Relaxed structures: ZrTiSi

Films of ZrTiSi with (100) faces were cut to different thicknesses. Each has the bulk's composition, and bare surfaces. Indices refer to the conventional cell of the ordered crystal (P4/nmm). The in-plane lattice was held at the bulk's, and all atoms relaxed.

ZrTiSi (P4/nmm), relaxed in PBEsol (VASP):
{"group": "P4/nmm", "origin": 2, "cell": {"a": 3.752, "c": 7.306}, "sites": [["Si", "2c", 0.25, 0.25, 0.2581], ["Ti", "2a", 0.25, 0.75, 0], ["Zr", "2c", 0.25, 0.25, 0.6416]]}

ZrTiSi (P4/nmm), relaxed in BEEF-vdW (VASP):
{"group": "P4/nmm", "origin": 2, "cell": {"a": 3.791, "c": 7.352}, "sites": [["Si", "2c", 0.25, 0.25, 0.2578], ["Ti", "2a", 0.25, 0.75, 0], ["Zr", "2c", 0.25, 0.25, 0.642]]}

The (100) surface of ZrTiSi (P4/nmm), 3.8 Å film, relaxed in r2SCAN (VASP):
6
Lattice="3.7961 0 0 0 7.3382 0 0 0 14.8762" pbc="T T F"
Ti 1.898 0.097 6.468
Si 0 1.828 6.633
Zr 0 4.676 6.632
Zr 1.898 2.662 8.244
Si 1.898 5.51 8.243
Ti 0 7.242 8.408

The (100) surface of ZrTiSi (P4/nmm), 3.8 Å film, relaxed in PBEsol (VASP):
6
Lattice="3.7525 0 0 0 7.3062 0 0 0 14.8762" pbc="T T F"
Ti 1.876 0.023 6.472
Si 0 1.801 6.598
Zr 0 4.649 6.667
Zr 1.876 2.657 8.21
Si 1.876 5.505 8.278
Ti 0 7.283 8.404

The (100) surface of ZrTiSi (P4/nmm), 3.8 Å film, relaxed in BEEF-vdW (VASP):
6
Lattice="3.7909 0 0 0 7.3518 0 0 0 14.8762" pbc="T T F"
Ti 1.895 0.047 6.458
Si 0 1.821 6.591
Zr 0 4.686 6.647
Zr 1.895 2.666 8.229
Si 1.895 5.531 8.285
Ti 0 7.305 8.418

The (100) surface of ZrTiSi (P4/nmm), 5.6 Å film, relaxed in r2SCAN (VASP):
9
Lattice="3.7961 0 0 0 7.3382 0 0 0 16.7525" pbc="T T F"
Ti 1.898 0.055 6.416
Si 0 1.842 6.502
Zr 0 4.679 6.672
Zr 1.898 2.647 8.376
Si 1.898 5.526 8.376
Ti 0 7.291 8.376
Zr 0 4.679 10.08
Ti 1.898 0.055 10.337
Si 0 1.842 10.251

The (100) surface of ZrTiSi (P4/nmm), 5.6 Å film, relaxed in PBEsol (VASP):
9
Lattice="3.7525 0 0 0 7.3062 0 0 0 16.7525" pbc="T T F"
Ti 1.876 0.024 6.446
Si 0 1.839 6.538
Zr 0 4.665 6.667
Zr 1.876 2.664 8.376
Si 1.876 5.498 8.376
Ti 0 7.275 8.376
Zr 0 4.665 10.086
Si 0 1.839 10.215
Ti 1.876 0.024 10.307

The (100) surface of ZrTiSi (P4/nmm), 5.6 Å film, relaxed in BEEF-vdW (VASP):
9
Lattice="3.7909 0 0 0 7.3518 0 0 0 16.7525" pbc="T T F"
Ti 1.895 0.032 6.408
Si 0 1.85 6.499
Zr 0 4.691 6.654
Zr 1.895 2.662 8.376
Si 1.895 5.538 8.376
Ti 0 7.324 8.376
Zr 0 4.691 10.098
Ti 1.895 0.032 10.345
Si 0 1.85 10.253

The (100) surface of ZrTiSi (P4/nmm), 7.5 Å film, relaxed in r2SCAN (VASP):
12
Lattice="3.7961 0 0 0 7.3382 0 0 0 18.6287" pbc="T T F"
Ti 1.898 0.064 6.401
Si 0 1.857 6.502
Zr 0 4.693 6.622
Si 1.898 5.483 8.332
Ti 0 7.327 8.32
Zr 1.898 2.624 8.368
Ti 1.898 0.011 10.309
Si 0 1.855 10.296
Zr 0 4.714 10.261
Zr 1.898 2.646 12.007
Si 1.898 5.481 12.126
Ti 0 7.274 12.228

The (100) surface of ZrTiSi (P4/nmm), 7.5 Å film, relaxed in PBEsol (VASP):
12
Lattice="3.7525 0 0 0 7.3062 0 0 0 18.6287" pbc="T T F"
Ti 1.876 0.022 6.442
Si 0 1.829 6.535
Zr 0 4.652 6.654
Ti 0 7.291 8.338
Zr 1.876 2.624 8.37
Si 1.876 5.451 8.355
Ti 1.876 0.015 10.291
Si 0 1.855 10.273
Zr 0 4.682 10.259
Zr 1.876 2.654 11.975
Si 1.876 5.477 12.094
Ti 0 7.284 12.187

The (100) surface of ZrTiSi (P4/nmm), 7.5 Å film, relaxed in BEEF-vdW (VASP):
12
Lattice="3.7909 0 0 0 7.3518 0 0 0 18.6287" pbc="T T F"
Ti 1.895 0.039 6.393
Si 0 1.852 6.493
Zr 0 4.683 6.625
Si 1.895 5.492 8.339
Ti 0 7.343 8.321
Zr 1.895 2.633 8.37
Ti 1.895 0.009 10.308
Si 0 1.86 10.29
Zr 0 4.719 10.259
Zr 1.895 2.668 12.004
Si 1.895 5.499 12.136
Ti 0 7.313 12.235

The (100) surface of ZrTiSi (P4/nmm), 9.4 Å film, relaxed in r2SCAN (VASP):
15
Lattice="3.7961 0 0 0 7.3382 0 0 0 20.5049" pbc="T T F"
Ti 1.898 0.06 6.414
Si 0 1.849 6.498
Zr 0 4.686 6.603
Si 1.898 5.473 8.319
Ti 0 7.306 8.335
Zr 1.898 2.631 8.366
Ti 1.898 0.003 10.252
Si 0 1.884 10.252
Zr 0 4.734 10.252
Zr 1.898 2.631 12.139
Si 1.898 5.473 12.186
Ti 0 7.306 12.17
Zr 0 4.686 13.901
Si 0 1.849 14.007
Ti 1.898 0.06 14.091

The (100) surface of ZrTiSi (P4/nmm), 9.4 Å film, relaxed in PBEsol (VASP):
15
Lattice="3.7525 0 0 0 7.3062 0 0 0 20.5049" pbc="T T F"
Ti 1.876 0.024 6.463
Si 0 1.834 6.547
Zr 0 4.66 6.643
Si 1.876 5.453 8.35
Zr 1.876 2.641 8.38
Ti 0 7.285 8.364
Ti 1.876 0.017 10.252
Si 0 1.892 10.252
Zr 0 4.708 10.252
Zr 1.876 2.641 12.125
Ti 0 7.285 12.141
Si 1.876 5.453 12.155
Zr 0 4.66 13.862
Ti 1.876 0.024 14.042
Si 0 1.834 13.958

The (100) surface of ZrTiSi (P4/nmm), 9.4 Å film, relaxed in BEEF-vdW (VASP):
15
Lattice="3.7909 0 0 0 7.3518 0 0 0 20.5049" pbc="T T F"
Ti 1.895 0.04 6.405
Si 0 1.852 6.491
Zr 0 4.686 6.606
Si 1.895 5.486 8.328
Ti 0 7.331 8.335
Zr 1.895 2.645 8.368
Ti 1.895 0.011 10.252
Si 0 1.895 10.252
Zr 0 4.738 10.252
Zr 1.895 2.645 12.137
Si 1.895 5.486 12.177
Ti 0 7.331 12.17
Zr 0 4.686 13.899
Si 0 1.852 14.014
Ti 1.895 0.04 14.1
